Relaxed structures: MgTa2N4

One point defect at a time was put into MgTa2N4: N vacancy (next to 4 Ta); Ta vacancy; H interstitial. The perfect cell has 42 atoms. Its lattice was held, and the atoms relaxed.

MgTa2N4 (Cmcm), relaxed in r2SCAN+D3(BJ):
{"group": "Cmcm", "cell": {"a": 3.008, "b": 9.859, "c": 10.372}, "sites": [["Mg", "4c", 0, 0.113, 0.25], ["N", "4a", 0, 0, 0], ["N", "4c", 0, 0.4588, 0.25], ["N", "8f", 0, 0.2637, 0.6146], ["Ta", "8f", 0, 0.3681, 0.081]]}

A neutral N vacancy (next to 4 Ta) in MgTa2N4 (Cmcm), 42-atom cell, spin-polarized, relaxed in r2SCAN:
{"group": "C2/m", "cell": {"a": 9.893, "b": 9.049, "c": 10.416, "beta": 90.0}, "sites": [["Mg", "4i", 0.1162, 0, 0.2542], ["Mg", "8j", 0.1109, 0.3314, 0.2605], ["N", "2c", 0, 0, 0.5], ["N", "4g", 0, 0.3298, 0], ["N", "4h", 0, 0.3328, 0.5], ["N", "4i", 0.0426, 0.5, 0.7501], ["N", "4i", 0.2342, 0.5, 0.3843], ["N", "4i", 0.2429, 0.5, 0.107], ["N", "8j", 0.0427, 0.165, 0.7504], ["N", "8j", 0.2316, 0.167, 0.1163], ["N", "8j", 0.2351, 0.1664, 0.386], ["Ta", "4i", 0.1241, 0.5, 0.9236], ["Ta", "4i", 0.1319, 0.5, 0.5797], ["Ta", "8j", 0.131, 0.1661, 0.5802], ["Ta", "8j", 0.1378, 0.1768, 0.9162]]}

A neutral N vacancy (next to 4 Ta) in MgTa2N4 (Cmcm), 42-atom cell, spin-polarized, relaxed in PBEsol:
{"group": "C2/m", "cell": {"a": 9.846, "b": 9.029, "c": 10.374, "beta": 90.0}, "sites": [["Mg", "4i", 0.1165, 0, 0.2541], ["Mg", "8j", 0.111, 0.3318, 0.2592], ["N", "2c", 0, 0, 0.5], ["N", "4g", 0, 0.3293, 0], ["N", "4h", 0, 0.3328, 0.5], ["N", "4i", 0.0436, 0.5, 0.7502], ["N", "4i", 0.2331, 0.5, 0.384], ["N", "4i", 0.2412, 0.5, 0.108], ["N", "8j", 0.0433, 0.1649, 0.7506], ["N", "8j", 0.2302, 0.1669, 0.1166], ["N", "8j", 0.2339, 0.1665, 0.3856], ["Ta", "4i", 0.1244, 0.5, 0.9247], ["Ta", "4i", 0.132, 0.5, 0.5788], ["Ta", "8j", 0.1314, 0.1661, 0.5793], ["Ta", "8j", 0.1382, 0.1769, 0.9168]]}

A neutral N vacancy (next to 4 Ta) in MgTa2N4 (Cmcm), 42-atom cell, spin-polarized, relaxed in r2SCAN+D3(BJ):
{"group": "C2/m", "cell": {"a": 9.859, "b": 9.024, "c": 10.372, "beta": 90.0}, "sites": [["Mg", "4i", 0.1164, 0, 0.2544], ["Mg", "8j", 0.1112, 0.3315, 0.2597], ["N", "2c", 0, 0, 0.5], ["N", "4g", 0, 0.3297, 0], ["N", "4h", 0, 0.3328, 0.5], ["N", "4i", 0.0422, 0.5, 0.7501], ["N", "4i", 0.2337, 0.5, 0.384], ["N", "4i", 0.2421, 0.5, 0.1078], ["N", "8j", 0.0422, 0.1649, 0.7505], ["N", "8j", 0.2312, 0.167, 0.1165], ["N", "8j", 0.2345, 0.1664, 0.3856], ["Ta", "4i", 0.1244, 0.5, 0.9237], ["Ta", "4i", 0.1319, 0.5, 0.5796], ["Ta", "8j", 0.1312, 0.1661, 0.5801], ["Ta", "8j", 0.1377, 0.1765, 0.9164]]}

A neutral Ta vacancy in MgTa2N4 (Cmcm), 42-atom cell, spin-polarized, relaxed in r2SCAN:
41
Lattice="4.5243 -4.9463 0 -4.5243 -4.9463 0 0 0 -10.4157" pbc="T T T"
Ta -0.128 -6.272 -9.63
Ta 3.145 -6.272 -9.63
N -1.429 -7.665 -9.284
N 1.508 -7.567 -9.289
N -0.079 -2.719 -9.284
Mg 1.508 -3.732 -8.203
Mg -0.031 -8.691 -7.862
Mg -1.477 -3.745 -7.862
N -0.046 -5.357 -7.849
N 3.063 -5.357 -7.849
N -3.016 -5.197 -7.546
N -1.5 -7.544 -6.423
N 1.508 -7.518 -6.415
N -0.008 -2.598 -6.423
Ta 0.004 -6.201 -6.088
Ta 3.012 -6.201 -6.088
Ta -3.016 -6.43 -5.875
N -1.496 -4.957 -5.186
N 1.508 -4.952 -5.225
N 4.512 -4.957 -5.186
Ta -0.023 -3.716 -4.302
Ta 3.039 -3.716 -4.302
Ta -3.016 -3.615 -4.342
N -0.015 -7.305 -4.025
N -1.493 -2.359 -4.025
N 1.508 -2.359 -3.988
N 0.016 -4.55 -2.589
N 3 -4.55 -2.589
N -3.016 -4.5 -2.592
Mg -1.492 -6.041 -2.543
Mg -0.016 -1.095 -2.543
Mg 1.508 -6.08 -2.317
N 1.508 -2.325 -1.414
N 0.018 -7.267 -1.186
N -1.526 -2.321 -1.186
Ta -0.011 -3.581 -0.757
Ta 3.027 -3.581 -0.757
Ta -3.016 -3.848 -0.681
N -1.426 -4.921 -0.086
N 4.442 -4.921 -0.086
N 1.508 -4.91 -0.02

A neutral Ta vacancy in MgTa2N4 (Cmcm), 42-atom cell, spin-polarized, relaxed in PBEsol (doubtful):
41
Lattice="4.5147 -4.9231 0 -4.5147 -4.9231 0 0 0 -10.374" pbc="T T T"
Ta -0.115 -6.227 -9.587
Ta 3.124 -6.227 -9.587
N -1.396 -7.634 -9.216
N 1.505 -7.537 -9.245
N -0.108 -2.711 -9.216
Mg 1.505 -3.688 -8.128
Mg -0.005 -8.703 -7.881
Mg -1.5 -3.78 -7.881
N -0.019 -5.342 -7.799
N 3.029 -5.342 -7.799
N -3.01 -5.203 -7.532
N -1.491 -7.538 -6.386
N 1.505 -7.518 -6.371
N -0.013 -2.615 -6.386
Ta 0.006 -6.204 -6.045
Ta 3.003 -6.204 -6.045
Ta -3.01 -6.343 -5.916
N -1.501 -4.946 -5.153
N 1.505 -4.938 -5.195
N -0.004 -0.023 -5.153
Ta -0.007 -3.684 -4.314
Ta 3.017 -3.684 -4.314
Ta -3.01 -3.61 -4.334
N -0.011 -7.257 -4.006
N -1.494 -2.333 -4.006
N 1.505 -2.345 -3.984
Mg -1.497 -6.029 -2.571
N -3.01 -4.485 -2.572
N -0.004 -4.519 -2.585
N 3.014 -4.519 -2.585
Mg -0.008 -1.106 -2.571
Mg 1.505 -6.044 -2.356
N 1.505 -2.331 -1.346
N 0.021 -7.208 -1.189
N -1.526 -2.285 -1.189
Ta 0.032 -3.517 -0.78
Ta 2.978 -3.517 -0.78
Ta -3.01 -3.813 -0.667
N -1.422 -4.866 -0.03
N 1.505 -4.885 -0.022
N 4.431 -4.866 -0.03

A neutral Ta vacancy in MgTa2N4 (Cmcm), 42-atom cell, spin-polarized, relaxed in r2SCAN+D3(BJ):
41
Lattice="4.512 -4.9295 0 -4.512 -4.9295 0 0 0 -10.3725" pbc="T T T"
Ta -0.125 -6.249 -9.589
Ta 3.133 -6.249 -9.589
N -1.43 -7.638 -9.24
N 1.504 -7.546 -9.24
N -0.074 -2.708 -9.24
Mg 1.504 -3.711 -8.146
Mg -0.026 -8.666 -7.835
N -0.044 -5.333 -7.813
N 3.052 -5.333 -7.813
Mg -1.478 -3.736 -7.835
N -3.008 -5.196 -7.539
N -1.497 -7.526 -6.399
N 1.504 -7.502 -6.394
N -0.007 -2.596 -6.399
Ta 0.004 -6.184 -6.06
Ta 3.004 -6.184 -6.06
Ta -3.008 -6.402 -5.854
N -1.495 -4.938 -5.17
N 1.504 -4.936 -5.201
N -0.009 -0.009 -5.17
Ta -0.022 -3.699 -4.286
Ta 3.03 -3.699 -4.286
Ta -3.008 -3.604 -4.327
N -0.013 -7.272 -4.004
N -1.491 -2.342 -4.004
N 1.504 -2.345 -3.966
N -3.008 -4.489 -2.582
N 0.016 -4.538 -2.579
N 2.992 -4.538 -2.579
Mg -1.487 -6.021 -2.53
Mg -0.017 -1.092 -2.53
Mg 1.504 -6.067 -2.331
N 1.504 -2.31 -1.405
N 0.019 -7.24 -1.185
N -1.523 -2.311 -1.185
Ta -0.009 -3.567 -0.753
Ta 3.017 -3.567 -0.753
Ta -3.008 -3.832 -0.678
N -1.423 -4.905 -0.079
N 4.431 -4.905 -0.079
N 1.504 -4.898 -0.019

A neutral H interstitial in MgTa2N4 (Cmcm), 42-atom cell, relaxed in r2SCAN:
43
Lattice="4.5243 -4.9463 0 -4.5243 -4.9463 0 0 0 -10.4157" pbc="T T T"
N 1.496 -4.933 -10.398
Ta -0.012 -6.26 -9.588
Ta 3.005 -6.26 -9.588
Ta -3.028 -6.243 -9.606
N -1.534 -7.569 -9.265
N 1.496 -7.588 -9.278
N 0.003 -2.623 -9.265
Mg 1.496 -3.851 -7.885
Mg -0.016 -8.8 -7.765
N -3.028 -5.391 -7.845
N -0.017 -5.401 -7.833
N 3.01 -5.401 -7.833
Mg -1.516 -3.854 -7.765
N 1.496 -7.615 -6.469
N -1.535 -7.621 -6.419
N 0.004 -2.674 -6.419
Ta -3.028 -6.281 -6.086
Ta 0.002 -6.303 -6.061
Ta 2.991 -6.303 -6.061
N -1.522 -4.986 -5.267
N -0.01 -0.04 -5.267
N 1.496 -5.032 -5.205
Ta -3.028 -3.742 -4.379
Ta -0.078 -3.725 -4.444
Ta 3.07 -3.725 -4.444
N 0.004 -7.331 -4.065
N -1.536 -2.384 -4.065
N 1.496 -2.378 -4.07
H 1.496 -2.347 -3.029
Mg 1.496 -6.071 -2.875
N -3.028 -4.562 -2.611
N 0.021 -4.511 -2.635
N 2.972 -4.511 -2.635
Mg -1.442 -5.972 -2.298
Mg -0.09 -1.025 -2.298
N 1.496 -2.324 -1.268
N -0.022 -7.28 -1.226
N -1.51 -2.334 -1.226
Ta -3.028 -3.579 -0.863
Ta -0.004 -3.676 -0.842
Ta 2.996 -3.676 -0.842
N -1.505 -4.977 -0.085
N -0.027 -0.031 -0.085

A neutral H interstitial in MgTa2N4 (Cmcm), 42-atom cell, relaxed in PBEsol:
43
Lattice="4.5147 -4.9231 0 -4.5147 -4.9231 0 0 0 -10.374" pbc="T T T"
Ta -3.022 -6.24 -9.584
Ta -0.006 -6.229 -9.569
Ta 2.992 -6.229 -9.569
N -1.524 -7.553 -9.217
N 1.493 -7.56 -9.217
N -0.004 -2.63 -9.217
Mg -0.014 -8.747 -7.823
N -3.022 -5.374 -7.807
N -0.02 -5.378 -7.801
N 3.006 -5.378 -7.801
Mg -1.514 -3.824 -7.823
Mg 1.493 -3.828 -7.768
N -1.541 -7.575 -6.381
N 1.493 -7.584 -6.42
N 0.012 -2.651 -6.381
Ta -0.006 -6.266 -6.035
Ta 2.992 -6.266 -6.035
Ta -3.022 -6.21 -6.05
N -1.518 -4.956 -5.212
N 1.493 -4.968 -5.225
N -0.011 -0.033 -5.212
Ta -3.022 -3.657 -4.371
Ta -0.058 -3.707 -4.436
Ta 3.044 -3.707 -4.436
N -0.009 -7.258 -4.026
N -1.52 -2.335 -4.026
N 1.493 -2.337 -3.975
H 1.493 -2.455 -2.905
Mg 1.493 -6.062 -2.664
N -3.022 -4.535 -2.611
N 0.023 -4.48 -2.624
N 2.963 -4.48 -2.624
Mg -1.431 -5.997 -2.523
Mg -0.098 -1.074 -2.523
N 1.493 -2.314 -1.251
N -0.013 -7.241 -1.226
N -1.516 -2.317 -1.226
Ta -3.022 -3.624 -0.858
Ta -0.02 -3.65 -0.83
Ta 3.006 -3.65 -0.83
N -1.511 -4.94 -0.043
N 1.493 -4.933 -0.013
N 4.497 -4.94 -0.043

A neutral H interstitial in MgTa2N4 (Cmcm), 42-atom cell, relaxed in r2SCAN+D3(BJ):
43
Lattice="4.512 -4.9295 0 -4.512 -4.9295 0 0 0 -10.3725" pbc="T T T"
N 1.492 -4.928 -10.366
Ta -3.02 -6.235 -9.571
Ta -0.01 -6.24 -9.553
Ta 2.994 -6.24 -9.553
N -1.527 -7.554 -9.219
N 1.492 -7.569 -9.227
N -0.001 -2.625 -9.219
Mg -0.016 -8.762 -7.769
N -3.02 -5.369 -7.812
N -0.019 -5.377 -7.801
N 3.003 -5.377 -7.801
Mg -1.512 -3.832 -7.769
Mg 1.492 -3.835 -7.815
N -1.535 -7.589 -6.389
N 1.492 -7.59 -6.433
N 0.007 -2.66 -6.389
Ta -3.02 -6.24 -6.06
Ta -0.001 -6.276 -6.037
Ta 2.986 -6.276 -6.037
N -1.517 -4.962 -5.234
N 1.492 -4.996 -5.2
N -0.01 -0.033 -5.234
Ta -3.02 -3.701 -4.363
Ta -0.07 -3.71 -4.427
Ta 3.054 -3.71 -4.427
N -0.002 -7.287 -4.034
N -1.526 -2.357 -4.034
N 1.492 -2.353 -4.021
H 1.492 -2.383 -2.975
Mg 1.492 -6.061 -2.786
N -3.02 -4.551 -2.606
N 0.022 -4.499 -2.625
N 2.963 -4.499 -2.625
Mg -1.434 -5.978 -2.376
Mg -0.094 -1.049 -2.376
N 1.492 -2.318 -1.258
N -0.018 -7.255 -1.225
N -1.51 -2.325 -1.225
Ta -3.02 -3.593 -0.862
Ta -0.01 -3.664 -0.838
Ta 2.994 -3.664 -0.838
N -1.505 -4.959 -0.072
N -0.023 -0.029 -0.072
